Computed properties of MnNi3Al2Zn2 (P4mm)

This crystal was derived from MnNi3Al4 (P4/mmm; itself made from NiAl by substitution) by making a 2 + 2 superlattice of Al and Zn (001) planes.

Method
We optimised the atoms and lattice with plane-wave PBEsol in VASP, keeping the symmetry. We then ran r2SCAN (VASP) on the result. For comparison we relaxed it with the machine-learned potential MACE-MPA-0.

Computing times, on virtual CPUs of a shared server
Method | k-points | One run
PBEsol (VASP) | 14×14×3 | 2.4 min on 6 CPUs
r2SCAN (VASP) | 14×14×3 | 6 min on 8 CPUs
MACE-MPA-0 | n/a | under 1 s on 1 CPU
One run is the wall time to compute the 8-atom cell from scratch, at fixed geometry with those k-points, plus any analysis of its bands, orbitals and charges, which differs between methods.

The density of states is a broadened average over interpolated bands, and can be 20% or more from the value at the Fermi level itself. The formation energy's elemental references include antiferromagnetic fcc Mn. Bulk MnNi3Al2Zn2 (2 + 2 superlattice) was computed with parallel spins. At its relaxed geometry under PBEsol, one antiparallel start ends about 165 meV per magnetic atom higher, and no other order was tried.

Properties
Property | PBEsol | MACE-MPA-0 | r2SCAN
Formation energy (eV/atom) | −0.372 | −0.372 | n/a
Spin moment per atom (μB) | 0.30 | n/a | 0.36
Volume per atom (Å³) | 11.90 | 12.42 | n/a
Bulk modulus (GPa) | n/a | 136 | n/a
Density of states within 0.4 eV of E_F (states/eV per atom) | 0.50 | n/a | 0.45

It has no band gap in PBEsol, and the states at the Fermi level are mainly Ni d and Mn d. PBEsol in the program GPAW has no result, as it didn't converge within the allowed steps. PBE in the program GPAW has no result, as it didn't converge within the allowed steps.

Stability
At 0 K, MACE-MPA-0 finds no imaginary vibration in a supercell of 32 atoms.

Structure
The crystal is tetragonal, P4mm (No. 99), with a = 2.795 Å, c = 12.180 Å. Its sites are Zn 1b (1/2, 1/2, 0.6224), 1b (1/2, 1/2, 0.8646); Al 1b (1/2, 1/2, 0.3795), 1b (1/2, 1/2, 0.1348); Mn 1a (0, 0, 0.0000); Ni 1a (0, 0, 0.7432), 1a (0, 0, 0.4979), 1a (0, 0, 0.2575).